Relaxed structures: YIrZn

In YIrZn, one Ir atom in 12 was replaced by Co, Pd or Pt. All runs used one cell of 36 atoms, in which the atoms and the lattice relaxed.

YIrZn (Cmcm), relaxed in r2SCAN+rVV10:
{"group": "Cmcm", "cell": {"a": 4.122, "b": 9.845, "c": 5.508}, "sites": [["Ir", "4c", 0, 0.4154, 0.75], ["Y", "4c", 0, 0.2878, 0.25], ["Zn", "4a", 0, 0, 0]]}

Co substituting for Ir in YIrZn (Cmcm), 1 in 12, relaxed in r2SCAN:
{"group": "Imm2", "cell": {"a": 11.065, "b": 12.362, "c": 9.86}, "sites": [["Co", "2b", 0, 0.5, 0.7995], ["Ir", "2a", 0, 0, 0.2895], ["Ir", "4c", 0.2482, 0.5, 0.9579], ["Ir", "4d", 0, 0.1677, 0.7899], ["Ir", "4d", 0, 0.3331, 0.2907], ["Ir", "8e", 0.2492, 0.1669, 0.9596], ["Y", "2a", 0, 0, 0.5875], ["Y", "2b", 0, 0.5, 0.0861], ["Y", "4c", 0.2493, 0, 0.1629], ["Y", "4d", 0, 0.1671, 0.0867], ["Y", "4d", 0, 0.3349, 0.5877], ["Y", "8e", 0.25, 0.3328, 0.1625], ["Zn", "4c", 0.1247, 0, 0.8744], ["Zn", "4c", 0.1248, 0.5, 0.3758], ["Zn", "8e", 0.1223, 0.3362, 0.8737], ["Zn", "8e", 0.1253, 0.1667, 0.3756]]}

Co substituting for Ir in YIrZn (Cmcm), 1 in 12, relaxed in PBEsol:
{"group": "Imm2", "cell": {"a": 10.921, "b": 12.339, "c": 9.769}, "sites": [["Co", "2b", 0, 0.5, 0.7982], ["Ir", "2a", 0, 0, 0.2892], ["Ir", "4c", 0.2488, 0.5, 0.9586], ["Ir", "4d", 0, 0.1678, 0.7895], ["Ir", "4d", 0, 0.3332, 0.2901], ["Ir", "8e", 0.2493, 0.1669, 0.9602], ["Y", "2a", 0, 0, 0.5867], ["Y", "2b", 0, 0.5, 0.0848], ["Y", "4c", 0.2497, 0, 0.1639], ["Y", "4d", 0, 0.167, 0.0861], ["Y", "4d", 0, 0.335, 0.587], ["Y", "8e", 0.25, 0.1671, 0.6633], ["Zn", "4c", 0.1247, 0, 0.8745], ["Zn", "4c", 0.125, 0.5, 0.3754], ["Zn", "8e", 0.1225, 0.3363, 0.8738], ["Zn", "8e", 0.1252, 0.1668, 0.3755]]}

Co substituting for Ir in YIrZn (Cmcm), 1 in 12, relaxed in r2SCAN+rVV10:
{"group": "Imm2", "cell": {"a": 11.008, "b": 12.331, "c": 9.821}, "sites": [["Co", "2b", 0, 0.5, 0.7992], ["Ir", "2a", 0, 0, 0.2897], ["Ir", "4c", 0.2484, 0.5, 0.9579], ["Ir", "4d", 0, 0.1677, 0.7901], ["Ir", "4d", 0, 0.3331, 0.2908], ["Ir", "8e", 0.2492, 0.1669, 0.9594], ["Y", "2a", 0, 0, 0.5874], ["Y", "2b", 0, 0.5, 0.0858], ["Y", "4c", 0.2496, 0, 0.1631], ["Y", "4d", 0, 0.1671, 0.0867], ["Y", "4d", 0, 0.3351, 0.5877], ["Y", "8e", 0.2499, 0.3328, 0.1626], ["Zn", "4c", 0.1247, 0, 0.8745], ["Zn", "4c", 0.1248, 0.5, 0.3757], ["Zn", "8e", 0.1223, 0.3362, 0.8736], ["Zn", "8e", 0.1252, 0.1667, 0.3756]]}

Pd substituting for Ir in YIrZn (Cmcm), 1 in 12, relaxed in r2SCAN:
{"group": "Imm2", "cell": {"a": 11.075, "b": 12.429, "c": 9.887}, "sites": [["Ir", "2a", 0, 0, 0.2879], ["Ir", "4c", 0.2475, 0.5, 0.9576], ["Ir", "4d", 0, 0.1676, 0.7897], ["Ir", "4d", 0, 0.3329, 0.2903], ["Ir", "8e", 0.249, 0.334, 0.4616], ["Pd", "2b", 0, 0.5, 0.7915], ["Y", "2a", 0, 0, 0.5858], ["Y", "2b", 0, 0.5, 0.0898], ["Y", "4c", 0.2474, 0, 0.1612], ["Y", "4d", 0, 0.1671, 0.087], ["Y", "4d", 0, 0.3283, 0.5838], ["Y", "8e", 0.2496, 0.3336, 0.1633], ["Zn", "4c", 0.1238, 0.5, 0.3767], ["Zn", "4c", 0.125, 0, 0.8739], ["Zn", "8e", 0.1256, 0.166, 0.3742], ["Zn", "8e", 0.126, 0.3317, 0.8771]]}

Pd substituting for Ir in YIrZn (Cmcm), 1 in 12, relaxed in PBEsol:
{"group": "Imm2", "cell": {"a": 10.928, "b": 12.413, "c": 9.79}, "sites": [["Ir", "2a", 0, 0, 0.2874], ["Ir", "4c", 0.248, 0.5, 0.9583], ["Ir", "4d", 0, 0.1674, 0.7895], ["Ir", "4d", 0, 0.333, 0.2899], ["Ir", "8e", 0.2492, 0.3338, 0.4618], ["Pd", "2b", 0, 0.5, 0.7909], ["Y", "2a", 0, 0, 0.5851], ["Y", "2b", 0, 0.5, 0.0889], ["Y", "4c", 0.2476, 0, 0.162], ["Y", "4d", 0, 0.1672, 0.0862], ["Y", "4d", 0, 0.3285, 0.5834], ["Y", "8e", 0.2496, 0.3337, 0.164], ["Zn", "4c", 0.1239, 0.5, 0.3768], ["Zn", "4c", 0.125, 0, 0.8741], ["Zn", "8e", 0.1255, 0.1661, 0.3742], ["Zn", "8e", 0.1257, 0.332, 0.8768]]}

Pd substituting for Ir in YIrZn (Cmcm), 1 in 12, relaxed in r2SCAN+rVV10:
{"group": "Imm2", "cell": {"a": 11.019, "b": 12.398, "c": 9.847}, "sites": [["Ir", "2a", 0, 0, 0.2882], ["Ir", "4c", 0.2478, 0.5, 0.9575], ["Ir", "4d", 0, 0.1675, 0.7901], ["Ir", "4d", 0, 0.3329, 0.2904], ["Ir", "8e", 0.2491, 0.3339, 0.4613], ["Pd", "2b", 0, 0.5, 0.7913], ["Y", "2a", 0, 0, 0.5858], ["Y", "2b", 0, 0.5, 0.0895], ["Y", "4c", 0.2477, 0, 0.1613], ["Y", "4d", 0, 0.1671, 0.0869], ["Y", "4d", 0, 0.3284, 0.5839], ["Y", "8e", 0.2496, 0.3336, 0.1634], ["Zn", "4c", 0.1237, 0.5, 0.3767], ["Zn", "4c", 0.125, 0, 0.874], ["Zn", "8e", 0.1256, 0.166, 0.3742], ["Zn", "8e", 0.1259, 0.3318, 0.877]]}

Pt substituting for Ir in YIrZn (Cmcm), 1 in 12, relaxed in r2SCAN:
{"group": "Imm2", "cell": {"a": 11.07, "b": 12.423, "c": 9.894}, "sites": [["Ir", "2a", 0, 0, 0.2889], ["Ir", "4c", 0.2488, 0.5, 0.9594], ["Ir", "4d", 0, 0.167, 0.7907], ["Ir", "4d", 0, 0.3331, 0.2902], ["Ir", "8e", 0.2492, 0.3337, 0.4609], ["Pt", "2b", 0, 0.5, 0.7848], ["Y", "2a", 0, 0, 0.5865], ["Y", "2b", 0, 0.5, 0.0888], ["Y", "4c", 0.2493, 0, 0.1615], ["Y", "4d", 0, 0.1668, 0.0875], ["Y", "4d", 0, 0.3292, 0.5851], ["Y", "8e", 0.2495, 0.3335, 0.1632], ["Zn", "4c", 0.1243, 0.5, 0.3754], ["Zn", "4c", 0.1251, 0, 0.8748], ["Zn", "8e", 0.1254, 0.166, 0.3743], ["Zn", "8e", 0.1257, 0.3321, 0.8771]]}

Pt substituting for Ir in YIrZn (Cmcm), 1 in 12, relaxed in PBEsol:
{"group": "Imm2", "cell": {"a": 10.926, "b": 12.408, "c": 9.795}, "sites": [["Ir", "2a", 0, 0, 0.2883], ["Ir", "4c", 0.2491, 0.5, 0.9599], ["Ir", "4d", 0, 0.1668, 0.7903], ["Ir", "4d", 0, 0.3332, 0.2899], ["Ir", "8e", 0.2493, 0.3337, 0.4612], ["Pt", "2b", 0, 0.5, 0.7852], ["Y", "2a", 0, 0, 0.5857], ["Y", "2b", 0, 0.5, 0.088], ["Y", "4c", 0.2491, 0, 0.1623], ["Y", "4d", 0, 0.1669, 0.0866], ["Y", "4d", 0, 0.3293, 0.5845], ["Y", "8e", 0.2496, 0.3335, 0.1639], ["Zn", "4c", 0.1243, 0.5, 0.3757], ["Zn", "4c", 0.1251, 0, 0.8748], ["Zn", "8e", 0.1254, 0.1661, 0.3742], ["Zn", "8e", 0.1256, 0.3323, 0.8768]]}

Pt substituting for Ir in YIrZn (Cmcm), 1 in 12, relaxed in r2SCAN+rVV10:
{"group": "Imm2", "cell": {"a": 11.014, "b": 12.391, "c": 9.854}, "sites": [["Ir", "2a", 0, 0, 0.2891], ["Ir", "4c", 0.2489, 0.5, 0.9592], ["Ir", "4d", 0, 0.1669, 0.791], ["Ir", "4d", 0, 0.3331, 0.2904], ["Ir", "8e", 0.2492, 0.3337, 0.4606], ["Pt", "2b", 0, 0.5, 0.7851], ["Y", "2a", 0, 0, 0.5864], ["Y", "2b", 0, 0.5, 0.0886], ["Y", "4c", 0.2493, 0, 0.1616], ["Y", "4d", 0, 0.1668, 0.0874], ["Y", "4d", 0, 0.3292, 0.5851], ["Y", "8e", 0.2495, 0.3335, 0.1632], ["Zn", "4c", 0.1243, 0.5, 0.3755], ["Zn", "4c", 0.1251, 0, 0.8749], ["Zn", "8e", 0.1254, 0.166, 0.3743], ["Zn", "8e", 0.1256, 0.3323, 0.877]]}
